Relaxed structures: CsCuBr3

Biaxial strain was applied to CsCuBr3 in the (010) plane. Positive strain is tensile. The atoms and the rest of the lattice relaxed, so that the only stress is the imposed one.

CsCuBr3 (C2221), -0.5% biaxial strain in the (010) plane, relaxed in r2SCAN (VASP):
{"group": "C222_1", "cell": {"a": 7.66, "b": 12.865, "c": 12.654}, "sites": [["Br", "4a", 0.013, 0.5, 0], ["Br", "4b", 0, 0.197, 0.25], ["Br", "8c", 0.1995, 0.2663, 0.4877], ["Br", "8c", 0.2431, 0.4266, 0.2207], ["Cs", "4a", 0.0207, 0, 0], ["Cs", "4b", 0, 0.3221, 0.75], ["Cu", "8c", 0.0133, 0.3465, 0.1212]]}

CsCuBr3 (C2221), -0.5% biaxial strain in the (010) plane, relaxed in PBEsol (VASP):
{"group": "C222_1", "cell": {"a": 7.479, "b": 12.588, "c": 12.432}, "sites": [["Br", "4a", 0.011, 0.5, 0], ["Br", "4b", 0, 0.1913, 0.25], ["Br", "8c", 0.2057, 0.2639, 0.4895], ["Br", "8c", 0.245, 0.4254, 0.2232], ["Cs", "4a", 0.0183, 0, 0], ["Cs", "4b", 0, 0.324, 0.75], ["Cu", "8c", 0.012, 0.3436, 0.122]]}

CsCuBr3 (C2221), -1% biaxial strain in the (010) plane, relaxed in r2SCAN (VASP):
{"group": "C222_1", "cell": {"a": 7.621, "b": 12.89, "c": 12.591}, "sites": [["Br", "4a", 0.0128, 0.5, 0], ["Br", "4b", 0, 0.1963, 0.25], ["Br", "8c", 0.2009, 0.2663, 0.4882], ["Br", "8c", 0.2439, 0.4261, 0.2217], ["Cs", "4a", 0.0205, 0, 0], ["Cs", "4b", 0, 0.3227, 0.75], ["Cu", "8c", 0.013, 0.3463, 0.1214]]}

CsCuBr3 (C2221), -1% biaxial strain in the (010) plane, relaxed in PBEsol (VASP):
{"group": "C222_1", "cell": {"a": 7.441, "b": 12.642, "c": 12.37}, "sites": [["Br", "4a", 0.0109, 0.5, 0], ["Br", "4b", 0, 0.1913, 0.25], ["Br", "8c", 0.2071, 0.2641, 0.4901], ["Br", "8c", 0.246, 0.4249, 0.2241], ["Cs", "4a", 0.018, 0, 0], ["Cs", "4b", 0, 0.3246, 0.75], ["Cu", "8c", 0.012, 0.3436, 0.1219]]}

CsCuBr3 (C2221), -1.5% biaxial strain in the (010) plane, relaxed in r2SCAN (VASP):
{"group": "C222_1", "cell": {"a": 7.583, "b": 12.924, "c": 12.527}, "sites": [["Br", "4a", 0.0128, 0.5, 0], ["Br", "4b", 0, 0.1959, 0.25], ["Br", "8c", 0.2021, 0.2664, 0.4888], ["Br", "8c", 0.2448, 0.4256, 0.2227], ["Cs", "4a", 0.0202, 0, 0], ["Cs", "4b", 0, 0.3234, 0.75], ["Cu", "8c", 0.0128, 0.3461, 0.1216]]}

CsCuBr3 (C2221), -1.5% biaxial strain in the (010) plane, relaxed in PBEsol (VASP):
{"group": "C222_1", "cell": {"a": 7.404, "b": 12.675, "c": 12.307}, "sites": [["Br", "4a", 0.0107, 0.5, 0], ["Br", "4b", 0, 0.1908, 0.25], ["Br", "8c", 0.2087, 0.2641, 0.4907], ["Br", "8c", 0.2468, 0.4243, 0.2251], ["Cs", "4a", 0.0176, 0, 0], ["Cs", "4b", 0, 0.3254, 0.75], ["Cu", "8c", 0.0119, 0.3433, 0.1219]]}

CsCuBr3 (C2221), -1.5% biaxial strain in the (010) plane, other dimensions held, relaxed in r2SCAN (VASP):
{"group": "C222_1", "cell": {"a": 7.583, "b": 12.828, "c": 12.527}, "sites": [["Br", "4a", 0.0137, 0.5, 0], ["Br", "4b", 0, 0.1941, 0.25], ["Br", "8c", 0.2019, 0.2652, 0.4889], ["Br", "8c", 0.2449, 0.4254, 0.2229], ["Cs", "4a", 0.0211, 0, 0], ["Cs", "4b", 0, 0.3237, 0.75], ["Cu", "8c", 0.0138, 0.3451, 0.1213]]}

CsCuBr3 (C2221), -1.5% biaxial strain in the (010) plane, other dimensions held, relaxed in PBEsol (VASP):
{"group": "C222_1", "cell": {"a": 7.404, "b": 12.588, "c": 12.307}, "sites": [["Br", "4a", 0.0099, 0.5, 0], ["Br", "4b", 0, 0.1893, 0.25], ["Br", "8c", 0.2097, 0.2633, 0.4905], ["Br", "8c", 0.2465, 0.4245, 0.2254], ["Cs", "4a", 0.0173, 0, 0], ["Cs", "4b", 0, 0.3252, 0.75], ["Cu", "8c", 0.011, 0.3429, 0.1223]]}
